SmCoSn2 (Cmcm)

The starting structure is that of LaRhSn2 (Cmcm), with La replaced by Sm, and Rh replaced by Co.

VASP relaxed the atoms and the lattice in PBE, with PBE PAW potentials (Co, Sn_d, Sm_3), a 520 eV cutoff, Gaussian smearing of 0.1 eV and 6×6×3 k-points along the computed cell's own vectors. The spins are collinear and spin–orbit coupling is left out, so no moment has an orbital part. An atom's moment is the part within a sphere round it, so the atoms' moments needn't add up to the cell's.

Computing times, on virtual CPUs of a shared Intel Xeon server
Method | k-points | Work | Runs | Total CPU time
PBE (VASP) | 6×6×3 | 1 cell of 16 atoms, relaxed | 4 | 4.6 h
A total includes any relaxation, mostly from another method's geometry, and further runs for band edges, spin states, other properties or references, whose cells and meshes can differ.

The 4f electrons of Sm are frozen in the core, as in Sm³⁺, so no computed moment includes theirs. By Hund's rules the free ion has 0.71 μB, from spin and orbit together, and a crystal's field can lower that. The PBE formation energy is against the pure elements, each relaxed by the same method, and has no fitted corrections. In a test on known compounds, such values lay typically 0.05 eV per atom from measured enthalpies, and over 0.18 in one case of ten. It doesn't show whether the crystal is stable against other compounds.

The crystal is orthorhombic (Cmcm). Its 16-atom cell in POSCAR format:
SmCoSn2
1.0
2.2413 -8.4452 0
2.2413 8.4452 0
0 0 9.4122
Co Sn Sm
4 8 4
Direct
0.646 0.354 0.0043
0.354 0.646 0.5043
0.646 0.354 0.4957
0.354 0.646 0.9957
0.4091 0.5909 0.25
0.4221 0.5779 0.75
0.5909 0.4091 0.75
0.5779 0.4221 0.25
0.1979 0.8021 0.9164
0.8021 0.1979 0.0836
0.8021 0.1979 0.4164
0.1979 0.8021 0.5836
0 0 0
0 0 0.5
0.7935 0.2065 0.75
0.2065 0.7935 0.25

Spin moments in μB, without the 4f electrons of Sm, in the same order of atoms:
PBE: 0.00 0.00 0.00 0.00 0.00 0.00 0.00 0.00 0.00 0.00 0.00 0.00 0.00 0.00 0.00 0.00

Property | Method and value
Net spin moment of the 16-atom cell, without the 4f electrons of Sm | PBE gives 0.00 μB
Formation energy | PBE gives −0.459 eV/atom
Volume | PBE gives 22.27 Å³ per atom

In PBE the state given has no atom with a moment of 0.1 μB or more, and no gap or one of under 0.1 eV. Its spins started with sizes of 2.5 μB on Co. The crystal was first relaxed from a start with parallel spins, and two other patterns of signs were then tried at that geometry. Both ended with much the same moments as the first. An order that wasn't tried may lie lower. The relaxation kept the symmetry of the atoms and their starting spins. Any distortions of under 0.02 Å were then averaged out.